Computed properties of RbNaCdSe2 (I-4m2)

RbNaCdSe2 was modelled from RbNaCdS2 (I-4m2) by replacing S by Se.

How was it computed?
VASP relaxed the cell in r2SCAN, with PBE PAW potentials (Na_pv, Se, Rb_sv, Cd), a 450 eV cutoff, Gaussian smearing of 0.02 eV. That geometry also served for the hybrid HSE06 (VASP).

Computing times, on virtual CPUs of a shared Intel Xeon server
Method | k-points | One run
r2SCAN (VASP) | 6×6×6 | 89 s on 1 CPU
TPSS (VASP) | 6×6×6 | 2.1 min on 1 CPU
HSE03 (VASP) | 4×4×4 | 5.9 min on 4 CPUs
HSE06 (VASP) | 4×4×4 | 3.8 min on 4 CPUs
One run is the wall time to compute the 5-atom cell from scratch, at fixed geometry with those k-points, plus any analysis of its bands, orbitals and charges, which differs between methods.

A mobility here is the drift mobility that phonons alone allow, with no impurities, defects or alloy disorder; a Hall mobility can be 0.6 to 2 times that. It is from the Boltzmann equation at the r2SCAN geometry, with bands fitted to a separate HSE06 run and spin–orbit coupling added. The phonons and couplings are PBEsol's, as the program for them takes no meta-GGA. The phonons are adjusted to match the speeds of sound and zone-centre vibrations of r2SCAN (VASP), and PBEsol's permittivity is lowered by a rule tuned to measured ones. In tests with r2SCAN the mobility was 0.7 to 1.2 times the highest measured one for the purest crystals (Si, Ge, GaAs and InP). Across 33 crystals this ratio was typically 1.3, as it was with PBEsol, and between 0.8 and 5 in four cases out of five. A change of under about 10% can be numerical.

What does the calculation predict?
Band gap (eV): r2SCAN gives 1.64, HSE06 gives 2.05
Formation energy (eV/atom): r2SCAN gives −1.126
Volume per atom (Å³): r2SCAN gives 29.38
Electron mobility at 300 K (mean over directions), in cm²/(V s): r2SCAN gives 132

In r2SCAN the gap is direct; the valence edge is mainly Se p; the conduction edge is mainly Cd s, Se s and Se p. Local-orbital LDA in the program GPAW disagrees on the band gap, giving 0.93 eV. LDA in the program ABINIT disagrees on the band gap, giving 0.95 eV.

What is known of its stability?
At 0 K, r2SCAN finds no imaginary vibration at the zone centre.

Where are the atoms?
The crystal is tetragonal (I-4m2). Its primitive cell in extended XYZ format, in Å:
5
Lattice="-4.5042 0 0 0 4.5042 0 2.2521 -2.2521 -7.2399" pbc="T T T"
Na 0 2.252 -3.62
Se -2.252 2.252 -2.027
Se 0 0 -5.213
Rb 0 0 0
Cd -2.252 0 -3.62